Relaxed structures: BaHfWN4

In BaHfWN4, one N atom in 16 (site 1 of 3) was replaced by O or Se. All runs used one cell of 28 atoms, in which the atoms and the lattice relaxed.

BaHfWN4 (P21/m), relaxed in r2SCAN (VASP):
{"group": "P2_1/m", "cell": {"a": 5.731, "b": 5.876, "c": 7.408, "beta": 109.1}, "sites": [["Ba", "2e", 0.2188, 0.75, 0.4404], ["Hf", "2e", 0.3216, 0.75, 0.9678], ["N", "2e", 0.0085, 0.75, 0.0787], ["N", "2e", 0.0242, 0.25, 0.3052], ["N", "4f", 0.4595, 0.0121, 0.1739], ["W", "2e", 0.226, 0.25, 0.152]]}

BaHfWN4 (P21/m), relaxed in PBEsol (VASP):
{"group": "P2_1/m", "cell": {"a": 5.715, "b": 5.8, "c": 7.33, "beta": 108.67}, "sites": [["Ba", "2e", 0.2249, 0.75, 0.4403], ["Hf", "2e", 0.3215, 0.75, 0.964], ["N", "2e", 0.0095, 0.75, 0.0813], ["N", "2e", 0.0202, 0.25, 0.307], ["N", "4f", 0.4595, 0.0109, 0.1753], ["W", "2e", 0.2235, 0.25, 0.1519]]}

O substituting for N (site 1 of 3) in BaHfWN4 (P21/m), 1 in 16, relaxed in r2SCAN (VASP):
28
Lattice="3.4078 0 6.9705 -5.7637 5.8763 0.0002 -5.7637 -5.8763 0.0002" pbc="T T T"
Hf -1.953 -1.498 0.247
Hf -7.717 -1.44 0.247
O -5.821 -4.407 0.602
N -5.878 1.469 0.575
W -4.85 -1.469 1.039
W -4.85 4.408 1.039
N -3.56 -2.874 1.216
N -9.324 -0.064 1.216
N -3.522 -0.087 1.177
N -3.522 3.025 1.177
N -6.389 -1.462 2.105
N -0.625 -1.476 2.105
Ba -5.503 -4.407 3.09
Ba -5.522 1.469 3.096
Ba -2.626 -1.468 3.891
Ba -2.626 4.406 3.891
N -7.569 1.469 4.851
N -1.736 1.469 4.857
N -4.543 -3.027 5.739
N 1.221 0.089 5.739
N -4.577 0.084 5.758
N -4.577 2.854 5.758
W -3.261 1.469 5.931
W -3.297 -4.407 5.951
N -2.24 -1.553 6.407
N -2.24 4.491 6.407
Hf -6.151 1.469 6.735
Hf -0.418 1.469 6.75

O substituting for N (site 1 of 3) in BaHfWN4 (P21/m), 1 in 16, relaxed in PBEsol (VASP):
28
Lattice="3.437 0 6.9365 -5.7432 5.8087 -0.034 -5.7432 -5.8087 -0.034" pbc="T T T"
Hf -1.951 -1.477 0.248
Hf -7.694 -1.427 0.214
O -5.809 -4.357 0.586
N -5.854 1.452 0.55
W -4.84 -1.45 1.002
W -4.84 4.354 1.002
N -3.551 -2.849 1.201
N -9.294 -0.056 1.167
N -3.506 -0.077 1.155
N -3.506 2.981 1.155
N -0.637 -1.467 2.097
N -6.38 -1.437 2.063
Ba -5.415 -4.357 3.04
Ba -5.444 1.452 3.034
Ba -2.63 -1.451 3.844
Ba -2.63 4.356 3.844
N -7.491 1.452 4.751
N -1.674 1.452 4.796
N -4.489 -2.986 5.656
N -4.522 0.075 5.676
N 1.254 0.082 5.69
N -4.522 2.83 5.676
W -3.229 -4.357 5.892
W -3.202 1.452 5.864
N -2.192 -1.554 6.327
N -2.192 4.458 6.327
Hf -6.082 1.452 6.63
Hf -0.367 1.452 6.669

Se substituting for N (site 1 of 3) in BaHfWN4 (P21/m), 1 in 16, spin-polarized, relaxed in r2SCAN (VASP):
28
Lattice="3.756 0 7.3141 -5.8525 5.8564 -0.2428 -5.8525 -5.8564 -0.2428" pbc="T T T"
Hf -7.854 -1.565 -0.072
Hf -2.001 -1.364 0.171
N -5.942 1.464 0.216
N -3.77 -0.18 0.743
N -3.77 3.108 0.743
W -4.992 -1.597 0.792
W -4.992 4.525 0.792
N -9.518 0.009 0.864
N -3.665 -2.937 1.107
Se -1.314 1.464 1.462
N -6.512 -1.192 1.791
N -0.659 -1.736 2.034
Ba -5.445 1.464 2.704
Ba -4.823 -4.392 3.172
Ba -2.371 -1.449 4.009
Ba -2.371 4.378 4.009
N -7.236 1.464 4.788
N -1.341 1.464 4.935
N -4.255 -3.058 5.641
N -4.218 0.04 5.83
N -4.218 2.889 5.83
N 1.598 0.13 5.884
W -2.937 1.464 5.938
W -2.91 -4.392 6.093
N -2.017 -1.96 6.514
N -2.017 4.888 6.514
Hf -5.812 1.464 6.624
Hf -0.07 1.464 6.712

Se substituting for N (site 1 of 3) in BaHfWN4 (P21/m), 1 in 16, spin-polarized, relaxed in PBEsol (VASP):
28
Lattice="3.7472 0 7.3043 -5.8184 5.7397 -0.253 -5.8184 -5.7397 -0.253" pbc="T T T"
Hf -7.822 -1.585 -0.063
Hf -2.003 -1.285 0.19
N -5.92 1.435 0.185
N -3.782 -0.165 0.697
N -3.782 3.035 0.697
W -4.962 -1.608 0.789
W -4.962 4.478 0.789
N -9.419 0.011 0.906
N -3.601 -2.881 1.159
Se -1.33 1.435 1.481
N -6.471 -1.171 1.784
N -0.653 -1.699 2.037
Ba -5.369 1.435 2.633
Ba -4.784 -4.305 3.169
Ba -2.313 -1.465 4.048
Ba -2.313 4.335 4.048
N -7.188 1.435 4.677
N -1.343 1.435 4.875
N -4.241 -3.002 5.593
N -4.196 0.001 5.818
N 1.578 0.132 5.846
N -4.196 2.869 5.818
W -2.934 1.435 5.899
W -2.829 -4.305 6.07
N -1.986 -2.134 6.519
N -1.986 5.004 6.519
Hf -5.767 1.435 6.625
Hf -0.064 1.435 6.623
